Sb2AlFeO6 (Pmm2)

This crystal was modelled from Bi2RuFeO6 (Pmm2; itself made from BiFeO3 by substitution) by replacing Bi by Sb, then replacing Ru by Al.

Method
Structure relaxed by PBEsol in the program VASP. Also run on that structure: LAK (VASP).

Computing times, on virtual CPUs of a shared server
Method | k-points | One run
PBEsol (VASP) | 8×4×6 | 89 s on 4 CPUs
LAK (VASP) | 8×4×6 | 4.3 min on 4 CPUs
One run is the wall time to compute the 10-atom cell from scratch, at fixed geometry with those k-points, plus any analysis of its bands, orbitals and charges, which differs between methods.

A machine-learned potential finds that this structure, once disturbed, distorts and gains at least 65 meV per atom. Bulk Sb2AlFeO6 was computed with parallel spins. At its relaxed geometry under PBEsol, one antiparallel start ends about 120 meV per magnetic atom lower, so the moment, gap and stability given are not the ground state's.

Properties
Band gap (eV): PBEsol gives 0.29, LAK gives 1.00
Formation energy (eV/atom): PBEsol gives −1.675
Spin moment per atom (μB): PBEsol gives 0.50, LAK gives 0.50
Volume per atom (Å³): PBEsol gives 12.09

The PBEsol gap is so narrow that the bands may be crossed or inverted. In GPAW, PBEsol gives a band gap of 0.37 eV. The machine-learned potential SevenNet-l3i5 has no result, as it relaxes the crystal to another structure.

Structure
The crystal is orthorhombic (Pmm2). Its primitive cell in JSON:
{"lattice_angstrom": [[3.6042, 0.0, 0.0], [0.0, 7.1906, 0.0], [0.0, 0.0, 4.6635]], "species": ["O", "O", "O", "O", "O", "O", "Fe", "Al", "Sb", "Sb"], "fractional": [[0.0, 0.0, 0.1491], [0.0, 0.2409, 0.6757], [0.5, 0.0, 0.6626], [0.0, 0.5, 0.1281], [0.0, 0.7591, 0.6757], [0.5, 0.5, 0.6864], [0.0, 0.5, 0.5109], [0.0, 0.0, 0.5267], [0.5, 0.2467, 0.9503], [0.5, 0.7533, 0.9503]]}